La2In3GaAl4 (Amm2)

La2In3GaAl4 was derived from LaGa2Al2 (I4/mmm) by replacing 75% of the Ga by In in an ordered pattern.

The geometry is from PBEsol (420 eV cutoff) under symmetry constraints. Values from the hybrid HSE06, the machine-learned potential MACE-MPA-0 and r2SCAN follow a separate relaxation.

Computing times, on virtual CPUs of a shared AMD EPYC server
Method | k-points | One run
PBEsol | 5×6×6 | 51 s on 1 CPU
r2SCAN | 5×6×6 | 51 s on 1 CPU
HSE06 | 5×6×6 | 59 s on 6 CPUs
MACE-MPA-0 | n/a | under 1 s on 1 CPU
One run is the wall time to compute the 10-atom cell from scratch, at fixed geometry with those k-points, plus any analysis of its bands, orbitals and charges, which differs between methods.

PBEsol: This metal's shear constants change too much with the k-mesh or smearing to give. HSE06 tends to make a metal's bands too wide and its moments too large, so a GGA is often nearer to measurement. The density of states is a broadened average over interpolated bands, and can be 20% or more from the value at the Fermi level itself.

data_La2In3GaAl4
_symmetry_space_group_name_H-M 'Amm2'
_symmetry_Int_Tables_number 38
_cell_length_a 6.276
_cell_length_b 6.292
_cell_length_c 11.506
_cell_angle_alpha 90
_cell_angle_beta 90
_cell_angle_gamma 90
loop_
_atom_site_label
_atom_site_fract_x
_atom_site_fract_y
_atom_site_fract_z
Al1 0.2334 0.2707 0.246
In1 0 0 0.3829
In2 0.5 0 0.8876
In3 0.5 0 0.1284
Ga1 0 0 0.6086
La1 0 0 0.0038
La2 0.5 0 0.5048

Property | PBEsol | HSE06 | MACE-MPA-0 | r2SCAN
Formation energy (eV/atom) | −0.325 | −0.374 | −0.334 | −0.384
Volume per atom (Å³) | 22.72 | 23.35 | 23.62 | 23.35
Bulk modulus (GPa) | 67 | n/a | 53 | 65
Density of states within 0.4 eV of E_F (states/eV per atom) | 0.49 | 0.41 | n/a | 0.46

It has no band gap in PBEsol. It has none in HSE06 either.

At 0 K, MACE-MPA-0 finds no imaginary vibration in a supercell of 80 atoms.